Relaxed structures: YAlN2

Films of YAlN2 with (11-20) faces were cut to different thicknesses. Each has the bulk's composition, and bare surfaces. Indices refer to the conventional cell of the ordered crystal (P3m1). The in-plane lattice was held at the bulk's, and all atoms relaxed.

The (11-20) surface of YAlN2 (P3m1), 3.5 Å film, relaxed in PBEsol (VASP):
8
Lattice="5.436 0 0 0 5.9918 0 0 0 14.7297" pbc="T T F"
Y 2.686 3.02 6.371
N 1.911 4.981 6.654
N 4.817 3.181 6.787
Al 0.153 4.797 7.052
Al 0.153 1.801 7.678
N 4.817 0.185 7.943
N 1.911 1.985 8.076
Y 2.686 0.024 8.358

The (11-20) surface of YAlN2 (P3m1), 5.2 Å film, relaxed in PBEsol (VASP):
12
Lattice="5.436 0 0 0 5.9918 0 0 0 16.4595" pbc="T T F"
Y 2.644 2.982 6.342
N 1.899 4.987 6.417
N 4.811 3.12 6.738
Al 0.154 4.778 6.878
N 5.043 0.056 8.23
Al 0.022 2.079 8.23
N 1.942 2.092 8.23
Y 2.68 5.982 8.23
Al 0.154 4.778 9.582
N 4.811 3.12 9.722
N 1.899 4.987 10.042
Y 2.644 2.982 10.117

The (11-20) surface of YAlN2 (P3m1), 6.9 Å film, relaxed in PBEsol (VASP):
16
Lattice="5.436 0 0 0 5.9918 0 0 0 18.1892" pbc="T T F"
Y 2.648 2.974 6.285
N 1.87 4.944 6.443
N 4.73 3.154 6.892
Al 0.163 4.759 7.035
N 1.934 2.053 8.11
Al 0.05 2.035 8.217
Y 2.695 5.983 8.197
N 5.044 0.061 8.279
N 5.044 3.057 9.911
Y 2.695 2.987 9.992
Al 0.05 5.031 9.973
N 1.934 5.049 10.079
Al 0.163 1.763 11.154
N 4.73 0.158 11.297
N 1.87 1.949 11.747
Y 2.648 5.97 11.904
